Relaxed structures: Zr4C2SbS

Films of Zr4C2SbS with (11-20) faces were cut to different thicknesses. Each has the bulk's composition, and bare surfaces. Indices refer to the conventional cell of the ordered crystal (P-6m2). The in-plane lattice was held at the bulk's, and all atoms relaxed.

The (11-20) surface of Zr4C2SbS (P-6m2), 5.1 Å film, relaxed in r2SCAN:
24
Lattice="13.1092 0 0 0 5.9547 0 0 0 16.3878" pbc="T T F"
Sb 0 2.498 6.106
S 6.555 1.214 6.288
Zr 2.401 0.879 6.564
Zr 10.708 0.879 6.564
Zr 4.693 3.133 6.614
Zr 8.416 3.133 6.614
C 3.481 4.959 6.66
C 9.628 4.959 6.66
Sb 0 0.094 8.194
Zr 4.84 0.058 8.194
Zr 8.269 0.058 8.194
C 3.491 2.03 8.194
C 9.618 2.03 8.194
Zr 2.148 3.986 8.194
S 6.555 3.999 8.194
Zr 10.962 3.986 8.194
C 3.481 4.959 9.728
C 9.628 4.959 9.728
Zr 2.401 0.879 9.824
Zr 10.708 0.879 9.824
Zr 4.693 3.133 9.774
Zr 8.416 3.133 9.774
S 6.555 1.214 10.1
Sb 0 2.498 10.282

The (11-20) surface of Zr4C2SbS (P-6m2), 5.1 Å film, relaxed in PBEsol:
24
Lattice="13.0815 0 0 0 5.8678 0 0 0 16.3878" pbc="T T F"
Sb 0 2.505 6.211
S 6.541 1.173 6.327
Zr 2.408 0.878 6.586
Zr 10.673 0.878 6.586
Zr 4.706 3.071 6.627
Zr 8.375 3.071 6.627
C 3.484 4.888 6.661
C 9.598 4.888 6.661
Sb 0 0.1 8.194
Zr 4.842 0.06 8.194
Zr 8.24 0.06 8.194
C 3.506 1.999 8.194
C 9.575 1.999 8.194
Zr 2.17 3.917 8.194
S 6.541 3.923 8.194
Zr 10.911 3.917 8.194
C 3.484 4.888 9.726
C 9.598 4.888 9.726
Zr 2.408 0.878 9.802
Zr 10.673 0.878 9.802
Zr 4.706 3.071 9.76
Zr 8.375 3.071 9.76
S 6.541 1.173 10.061
Sb 0 2.505 10.177

The (11-20) surface of Zr4C2SbS (P-6m2), 6.8 Å film, relaxed in r2SCAN:
32
Lattice="13.1092 0 0 0 5.9547 0 0 0 18.0817" pbc="T T F"
Sb 0 2.571 6.144
S 6.555 1.202 6.32
Zr 2.389 0.873 6.516
Zr 10.72 0.873 6.516
Zr 4.684 3.095 6.626
Zr 8.425 3.095 6.626
C 3.49 4.943 6.671
C 9.619 4.943 6.671
Sb 0 0.062 7.993
Zr 4.767 0.055 8.185
Zr 8.343 0.055 8.185
C 3.454 2.005 8.152
C 9.655 2.005 8.152
Zr 2.184 3.961 8.152
S 6.555 4.014 8.157
Zr 10.925 3.961 8.152
Zr 2.184 0.983 9.93
S 6.555 1.037 9.924
Zr 10.925 0.983 9.93
Zr 4.767 3.033 9.897
Zr 8.343 3.033 9.897
C 3.454 4.982 9.93
C 9.655 4.982 9.93
Sb 0 3.039 10.089
C 3.49 1.966 11.41
C 9.619 1.966 11.41
Zr 4.684 0.118 11.456
Zr 8.425 0.118 11.456
Zr 2.389 3.85 11.565
Zr 10.72 3.85 11.565
S 6.555 4.18 11.762
Sb 0 5.548 11.938

The (11-20) surface of Zr4C2SbS (P-6m2), 6.8 Å film, relaxed in PBEsol:
32
Lattice="13.0815 0 0 0 5.8678 0 0 0 18.0817" pbc="T T F"
Sb 0 2.588 6.251
S 6.541 1.162 6.37
Zr 2.376 0.865 6.56
Zr 10.706 0.865 6.56
Zr 4.703 3.046 6.666
Zr 8.379 3.046 6.666
C 3.483 4.874 6.679
C 9.598 4.874 6.679
Sb 0 0.051 8.023
Zr 4.771 0.052 8.197
Zr 8.31 0.052 8.197
C 3.459 1.971 8.166
C 9.623 1.971 8.166
Zr 2.201 3.899 8.17
S 6.541 3.948 8.175
Zr 10.881 3.899 8.17
Zr 2.201 0.965 9.912
S 6.541 1.014 9.906
Zr 10.881 0.965 9.912
Zr 4.771 2.986 9.885
Zr 8.31 2.986 9.885
C 3.459 4.905 9.916
C 9.623 4.905 9.916
Sb 0 2.985 10.058
Zr 4.703 0.112 11.416
Zr 8.379 0.112 11.416
C 3.483 1.94 11.403
C 9.598 1.94 11.403
Zr 2.376 3.799 11.522
Zr 10.706 3.799 11.522
S 6.541 4.096 11.712
Sb 0 5.522 11.83

The (11-20) surface of Zr4C2SbS (P-6m2), 8.5 Å film, relaxed in r2SCAN:
40
Lattice="13.1092 0 0 0 5.9547 0 0 0 19.7756" pbc="T T F"
Sb 0 2.518 6.028
S 6.555 1.184 6.313
Zr 2.395 0.885 6.495
Zr 10.714 0.885 6.495
Zr 4.679 3.078 6.61
Zr 8.431 3.078 6.61
C 3.508 4.943 6.666
C 9.601 4.943 6.666
Sb 0 0.072 7.972
C 3.46 2.004 8.144
C 9.649 2.004 8.144
Zr 2.175 3.968 8.127
Zr 10.934 3.968 8.127
Zr 4.766 0.034 8.157
Zr 8.343 0.034 8.157
S 6.555 3.993 8.162
Zr 2.254 0.994 9.888
S 6.555 1.048 9.888
Zr 10.855 0.994 9.888
Sb 0 3.015 9.888
Zr 4.702 3.029 9.888
Zr 8.407 3.029 9.888
C 3.446 4.985 9.888
C 9.663 4.985 9.888
Zr 4.766 0.034 11.619
Zr 8.343 0.034 11.619
C 3.46 2.004 11.631
C 9.649 2.004 11.631
Zr 2.175 3.968 11.648
S 6.555 3.993 11.614
Zr 10.934 3.968 11.648
Sb 0 0.072 11.804
C 3.508 4.943 13.11
C 9.601 4.943 13.11
Zr 4.679 3.078 13.165
Zr 8.431 3.078 13.165
Zr 2.395 0.885 13.281
Zr 10.714 0.885 13.281
S 6.555 1.184 13.463
Sb 0 2.518 13.747

The (11-20) surface of Zr4C2SbS (P-6m2), 8.5 Å film, relaxed in PBEsol:
40
Lattice="13.0815 0 0 0 5.8678 0 0 0 19.7756" pbc="T T F"
Sb 0 2.546 6.149
S 6.541 1.151 6.369
Zr 2.376 0.878 6.563
Zr 10.706 0.878 6.563
Zr 4.699 3.037 6.659
Zr 8.382 3.037 6.659
C 3.499 4.875 6.683
C 9.583 4.875 6.683
Sb 0 0.057 8.026
Zr 4.776 0.036 8.179
Zr 8.305 0.036 8.179
C 3.468 1.972 8.169
C 9.614 1.972 8.169
Zr 2.194 3.901 8.156
S 6.541 3.927 8.188
Zr 10.887 3.901 8.156
Zr 2.27 0.965 9.888
S 6.541 1.024 9.888
Zr 10.812 0.965 9.888
Sb 0 2.961 9.888
Zr 4.714 2.978 9.888
Zr 8.368 2.978 9.888
C 3.454 4.905 9.888
C 9.627 4.905 9.888
Zr 4.776 0.036 11.597
Zr 8.305 0.036 11.597
C 3.468 1.972 11.607
C 9.614 1.972 11.607
Zr 2.194 3.901 11.62
S 6.541 3.927 11.587
Zr 10.887 3.901 11.62
Sb 0 0.057 11.749
Zr 4.699 3.037 13.116
Zr 8.382 3.037 13.116
C 3.499 4.875 13.093
C 9.583 4.875 13.093
Zr 2.376 0.878 13.213
Zr 10.706 0.878 13.213
S 6.541 1.151 13.407
Sb 0 2.546 13.627
